Relaxed structures: LaRuAsO

In LaRuAsO, every La atom was replaced by Ce, Nd or Dy. Each began in the structure of LaRuAsO, and the atoms and the lattice relaxed within its symmetry.

LaRuAsO (P4/nmm), relaxed in PBEsol (our DFT code):
{"group": "P4/nmm", "origin": 2, "cell": {"a": 4.093, "c": 8.419}, "sites": [["As", "2c", 0.25, 0.25, 0.1527], ["La", "2c", 0.25, 0.25, 0.641], ["O", "2b", 0.25, 0.75, 0.5], ["Ru", "2a", 0.25, 0.75, 0]]}

LaRuAsO (P4/nmm), relaxed in PBEsol+U (VASP):
{"group": "P4/nmm", "origin": 2, "cell": {"a": 4.092, "c": 8.42}, "sites": [["As", "2c", 0.25, 0.25, 0.1533], ["La", "2c", 0.25, 0.25, 0.6409], ["O", "2b", 0.25, 0.75, 0.5], ["Ru", "2a", 0.25, 0.75, 0]]}

LaRuAsO (P4/nmm), relaxed in OFR2 (VASP):
{"group": "P4/nmm", "origin": 2, "cell": {"a": 4.099, "c": 8.462}, "sites": [["As", "2c", 0.25, 0.25, 0.1524], ["La", "2c", 0.25, 0.25, 0.6402], ["O", "2b", 0.25, 0.75, 0.5], ["Ru", "2a", 0.25, 0.75, 0]]}

NdRuAsO (P4/nmm), spin-polarized, relaxed in HSE06 (our DFT code):
{"group": "P4/nmm", "origin": 2, "cell": {"a": 4.095, "c": 8.325}, "sites": [["As", "2c", 0.25, 0.25, 0.1493], ["Nd", "2c", 0.25, 0.25, 0.6316], ["O", "2b", 0.25, 0.75, 0.5], ["Ru", "2a", 0.25, 0.75, 0]]}

DyRuAsO (P4/nmm), spin-polarized, relaxed in HSE06 (our DFT code):
{"group": "P4/nmm", "origin": 2, "cell": {"a": 4.027, "c": 8.041}, "sites": [["As", "2c", 0.25, 0.25, 0.1613], ["Dy", "2c", 0.25, 0.25, 0.6295], ["O", "2b", 0.25, 0.75, 0.5], ["Ru", "2a", 0.25, 0.75, 0]]}

DyRuAsO (P4/nmm), held on the lattice of LaRuAsO, spin-polarized, relaxed in PBEsol (our DFT code):
{"group": "P4/nmm", "origin": 2, "cell": {"a": 4.093, "c": 8.419}, "sites": [["As", "2c", 0.25, 0.25, 0.1558], ["Dy", "2c", 0.25, 0.25, 0.6206], ["O", "2b", 0.25, 0.75, 0.5], ["Ru", "2a", 0.25, 0.75, 0]]}

DyRuAsO (P4/nmm), held on the lattice of LaRuAsO, spin-polarized, relaxed in r2SCAN (VASP):
{"group": "P4/nmm", "origin": 2, "cell": {"a": 4.124, "c": 8.561}, "sites": [["As", "2c", 0.25, 0.25, 0.1517], ["Dy", "2c", 0.25, 0.25, 0.6189], ["O", "2b", 0.25, 0.75, 0.5], ["Ru", "2a", 0.25, 0.75, 0]]}

DyRuAsO (P4/nmm), held on the lattice of LaRuAsO, spin-polarized, relaxed in HSE06 (our DFT code):
{"group": "P4/nmm", "origin": 2, "cell": {"a": 4.111, "c": 8.54}, "sites": [["As", "2c", 0.25, 0.25, 0.1502], ["Dy", "2c", 0.25, 0.25, 0.6228], ["O", "2b", 0.25, 0.75, 0.5], ["Ru", "2a", 0.25, 0.75, 0]]}
